Orthorhombic Mg5S3Te2 from first principles

This crystal was derived from Cd5Se3Te2 (Imm2; itself made from CdSe by substitution) by replacing Cd by Mg, then replacing Se by S.

Method
The geometry is from r2SCAN (our DFT code, 500 eV cutoff) under symmetry constraints. Single-point runs followed with the hybrid HSE06 (VASP). Values from PBEsol (our DFT code) follow a separate relaxation.

Computing times, on virtual CPUs of a shared Intel Xeon server
Method | k-points | One run
r2SCAN (our DFT code) | 6×6×6 | 2.5 min on 1 CPU
PBEsol (our DFT code) | 6×6×6 | 1.9 min on 1 CPU
MS0 (VASP) | 6×6×6 | not given
revTPSS (VASP) | 6×6×6 | not given
HSE06 (VASP) | 4×4×4 | not given
DD-RSH-CAM (our DFT code) | 4×4×4 | 3.2 min on 2 CPUs
One run is the wall time to compute the 10-atom cell from scratch, at fixed geometry with those k-points, plus any analysis of its bands, orbitals and charges, which differs between methods. One run of DD-RSH-CAM (our DFT code) leaves out the run for its permittivity.

Spin-orbit coupling is left out of the properties listed below, though the crystal holds Te. The formation energy's elemental references include the S8 molecule.

Structure
The crystal is orthorhombic (Imm2). Its primitive cell in fractional coordinates:
a, b, c = 4.23, 5.845, 11.334 Å; α, β, γ = 75.06°, 100.76°, 90°
S 0.0886 0.6616 0.1773
S 0.5 0.2531 0
S 0.9114 0.8388 0.8227
Mg 0.1879 0.7701 0.3758
Mg 0.5881 0.4352 0.1762
Mg 0 0.0228 0
Mg 0.4119 0.6114 0.8238
Mg 0.8121 0.1459 0.6242
Te 0.3055 0.45 0.6111
Te 0.6945 0.061 0.3889

Stability
At 0 K, r2SCAN finds no imaginary vibration at the zone centre.

Properties
Property | r2SCAN | HSE06 | PBEsol
Band gap (eV) | 2.36 | 2.58 | 1.65
Formation energy (eV/atom) | −1.384 | n/a | −1.151
Volume per atom (Å³) | 26.57 | n/a | 26.29
Mean static permittivity | 7.1 | n/a | 7.7
Harmonic-mean electron mass (m_e) | 0.251 | n/a | n/a

In r2SCAN the gap is nearly direct; the valence edge is mainly Te p; the conduction edge is mainly Mg s. The hybrid DD-RSH-CAM in our DFT code disagrees on the band gap, giving 3.23 eV.